Relaxed structures: ScPb2TaO6

Biaxial strain was applied to ScPb2TaO6 in the (001) plane. Positive strain is tensile. Indices refer to the conventional cell of the ordered crystal (Pmm2). The atoms and the rest of the lattice relaxed, so that the only stress is the imposed one.

ScPb2TaO6 (Pmm2), relaxed in PBEsol (VASP):
{"group": "Pmm2", "cell": {"a": 4.012, "b": 8.116, "c": 4.168}, "sites": [["O", "1a", 0, 0, 0.4927], ["O", "1b", 0, 0.5, 0.5071], ["O", "1c", 0.5, 0, 0.9871], ["O", "1d", 0.5, 0.5, 0.9638], ["O", "2h", 0.5, 0.2391, 0.5079], ["Pb", "2g", 0, 0.278, 0.8885], ["Sc", "1d", 0.5, 0.5, 0.4411], ["Ta", "1c", 0.5, 0, 0.435]]}

ScPb2TaO6 (Pmm2), -1% biaxial strain in the (001) plane, relaxed in PBEsol (VASP):
{"group": "Pmm2", "cell": {"a": 3.972, "b": 8.035, "c": 4.228}, "sites": [["O", "1a", 0, 0, 0.4934], ["O", "1b", 0, 0.5, 0.5125], ["O", "1c", 0.5, 0, 0.9887], ["O", "1d", 0.5, 0.5, 0.9656], ["O", "2h", 0.5, 0.2396, 0.5101], ["Pb", "2g", 0, 0.2774, 0.8872], ["Sc", "1d", 0.5, 0.5, 0.4367], ["Ta", "1c", 0.5, 0, 0.4282]]}

ScPb2TaO6 (Pmm2), -0.5% biaxial strain in the (001) plane, relaxed in PBEsol (VASP):
{"group": "Pmm2", "cell": {"a": 3.992, "b": 8.075, "c": 4.197}, "sites": [["O", "1a", 0, 0, 0.493], ["O", "1b", 0, 0.5, 0.5098], ["O", "1c", 0.5, 0, 0.9879], ["O", "1d", 0.5, 0.5, 0.9646], ["O", "2h", 0.5, 0.2394, 0.509], ["Pb", "2g", 0, 0.2777, 0.8879], ["Sc", "1d", 0.5, 0.5, 0.439], ["Ta", "1c", 0.5, 0, 0.4314]]}

ScPb2TaO6 (Pmm2), +0.5% biaxial strain in the (001) plane, relaxed in PBEsol (VASP):
{"group": "Pmm2", "cell": {"a": 4.032, "b": 8.156, "c": 4.143}, "sites": [["O", "1a", 0, 0, 0.4927], ["O", "1b", 0, 0.5, 0.5048], ["O", "1c", 0.5, 0, 0.9869], ["O", "1d", 0.5, 0.5, 0.9632], ["O", "2h", 0.5, 0.2388, 0.507], ["Pb", "2g", 0, 0.2783, 0.8884], ["Sc", "1d", 0.5, 0.5, 0.4428], ["Ta", "1c", 0.5, 0, 0.4383]]}

ScPb2TaO6 (Pmm2), +1% biaxial strain in the (001) plane, relaxed in PBEsol (VASP):
{"group": "Pmm2", "cell": {"a": 4.053, "b": 8.197, "c": 4.122}, "sites": [["O", "1a", 0, 0, 0.493], ["O", "1b", 0, 0.5, 0.5028], ["O", "1c", 0.5, 0, 0.9869], ["O", "1d", 0.5, 0.5, 0.9626], ["O", "2h", 0.5, 0.2384, 0.5064], ["Pb", "2g", 0, 0.2785, 0.888], ["Sc", "1d", 0.5, 0.5, 0.4441], ["Ta", "1c", 0.5, 0, 0.4414]]}

ScPb2TaO6 (Pmm2), +1% biaxial strain in the (001) plane, other dimensions held, relaxed in PBEsol (VASP):
{"group": "Pmm2", "cell": {"a": 4.053, "b": 8.197, "c": 4.168}, "sites": [["O", "1a", 0, 0, 0.4944], ["O", "1b", 0, 0.5, 0.505], ["O", "1c", 0.5, 0, 0.991], ["O", "1d", 0.5, 0.5, 0.9638], ["O", "2h", 0.5, 0.2382, 0.5086], ["Pb", "2g", 0, 0.2784, 0.8838], ["Sc", "1d", 0.5, 0.5, 0.4419], ["Ta", "1c", 0.5, 0, 0.4387]]}
